Sb3AlAs2P2 (Pmm2)

Sb3AlAs2P2 was derived from In3AlAs4 (Pmm2; itself made from InAs by substitution) by replacing In by Sb, then making a 1 + 1 superlattice of As and P (100) planes (on the ordered crystal's own axes).

We optimised the atoms and lattice with plane-wave PBE in VASP, keeping the symmetry. For comparison we relaxed it with the machine-learned potential MACE-MPA-0.

Computing times, on virtual CPUs of a shared server
Method | k-points | One run
PBE (VASP) | 10×9×4 | 97 s on 1 CPU
TPSS (VASP) | 10×9×4 | 6.6 min on 1 CPU
MACE-MPA-0 | n/a | under 1 s on 1 CPU
One run is the wall time to compute the 8-atom cell from scratch, at fixed geometry with those k-points, plus any analysis of its bands, orbitals and charges, which differs between methods.

The density of states is a broadened average over interpolated bands, and can be 20% or more from the value at the Fermi level itself. The formation energy's elemental references include orthorhombic P.

The crystal is orthorhombic (Pmm2). Its primitive cell in POSCAR format:
Sb3AlAs2P2
1.0
0 0 -3.984
0 -4.4174 0
-11.0311 0 0
Al P As Sb
1 2 2 3
Direct
0.5 0.2643 0.5
0 0.9257 0
0 0.9607 0.5
0.5 0.4255 0.2733
0.5 0.4255 0.7267
0 0.8414 0.739
0 0.8414 0.261
0.5 0.3155 0

Formation energy (eV/atom): PBE gives 0.001, MACE-MPA-0 gives −0.004
Volume per atom (Å³): PBE gives 24.27, MACE-MPA-0 gives 24.60
Bulk modulus (GPa): MACE-MPA-0 gives 44
Density of states within 0.4 eV of E_F (states/eV per atom): PBE gives 0.22

It has no band gap in PBE.

At 0 K, MACE-MPA-0 finds no imaginary vibration in a supercell of 64 atoms.